Crystal record: Cu2CdZnO4 (Pm)

Cu2CdZnO4 was modelled from Mg2CdZnO4 (Pm; itself made from ZnO by substitution) by replacing Mg by Cu.

We optimised the atoms and lattice with plane-wave PBE in VASP, keeping the symmetry. For comparison we relaxed it with the machine-learned potential MACE-MPA-0.

Computing times, on virtual CPUs of a shared server
Method | k-points | One run
PBE (VASP) | 8×12×7 | 5 min on 12 CPUs
MACE-MPA-0 | n/a | under 1 s on 1 CPU
One run is the wall time to compute the 8-atom cell from scratch, at fixed geometry with those k-points, plus any analysis of its bands, orbitals and charges, which differs between methods.

The density of states is a broadened average over interpolated bands, and can be 20% or more from the value at the Fermi level itself. PBE often misses the gap of magnetic compounds like this one. The spins were started parallel, and another order may lie lower.

Monoclinic, Pm (No. 6), with a = 5.434 Å, b = 3.309 Å, c = 5.834 Å, β = 90.6°
O 1b (0.132, 1/2, 0.812), 1b (0.574, 1/2, 0.164), 1a (0.139, 0, 0.360), 1a (0.628, 0, 0.669)
Cu 1b (0.508, 1/2, 0.825), 1a (0.505, 0, 0.342)
Zn 1a (0.003, 0, 0.668)
Cd 1b (0.991, 1/2, 0.160)

At 0 K, MACE-MPA-0 finds no imaginary vibration in a supercell of 32 atoms.

Property | Method and value
Formation energy (eV/atom) | PBE gives −0.758, MACE-MPA-0 gives −0.892
Spin moment per atom (μB) | PBE gives 0.06
Volume per atom (Å³) | PBE gives 13.11, MACE-MPA-0 gives 13.05
Bulk modulus (GPa) | MACE-MPA-0 gives 108
Density of states at E_F (states/eV per atom) | PBE gives 0.82

It has no band gap in PBE, and the states at the Fermi level are mainly Cu d and O p.